Monoclinic CoPt3Ni2 from first principles

This crystal was derived from FePt3Ni2 (P2/m; itself made from NiPt by substitution) by replacing Fe by Co.

Method
Structure relaxed by PBEsol in the program VASP. Also run on that structure: r2SCAN (VASP). Relaxed separately: the machine-learned potential PET-OMat-S.

Computing times, on virtual CPUs of a shared server
Method | k-points | Work | Runs | Total CPU time
PBEsol (VASP) | 4×11×4 | 3 cells of 12 atoms, relaxed | 26 | 9.7 h
r2SCAN (VASP) | 4×11×4 | 2 cells of 12 atoms, fixed geometry | 10 | 3.9 h
PET-OMat-S | n/a | 3 cells of 12 atoms, relaxed, some with phonons and elastic constants | 156 | 1.1 min
This crystal was computed as one of a series. A total includes any relaxation, mostly from another method's geometry, and further runs for band edges, spin states, other properties or references, whose cells and meshes can differ.

The density of states is a broadened average over interpolated bands, and can be 20% or more from the value at the Fermi level itself. The spins were started parallel, and another order may lie lower.

Properties
Property | Method and value
Formation energy (eV/atom) | PBEsol gives −0.094, PET-OMat-S gives −0.102
Spin moment per atom (μB) | PBEsol gives 0.71, r2SCAN gives 0.82
Volume per atom (Å³) | PBEsol gives 12.87, PET-OMat-S gives 13.36
Bulk modulus (GPa) | PET-OMat-S gives 194
Density of states within 0.4 eV of E_F (states/eV per atom) | PBEsol gives 1.33, r2SCAN gives 0.95

It has no band gap in PBEsol, and the states at the Fermi level are mainly Ni d and Pt d.

Stability
At 0 K, PET-OMat-S finds no imaginary vibration in a supercell of 48 atoms.

Structure
The crystal is monoclinic (P2/m). Its primitive cell in POSCAR format:
CoPt3Ni2
1.0
7.693 0 0.0002
0 2.671 0
-2.7785 0 7.5137
Co Ni Pt
2 4 6
Direct
0.5007 0.5 0.3386
0.4993 0.5 0.6614
0.0002 0.5 0.8356
0.9998 0.5 0.1644
0 0.5 0.5
0.5 0.5 0
0.7503 0 0.5838
0.7468 0 0.9152
0.2532 0 0.0848
0.749 0 0.2499
0.2497 0 0.4162
0.251 0 0.7501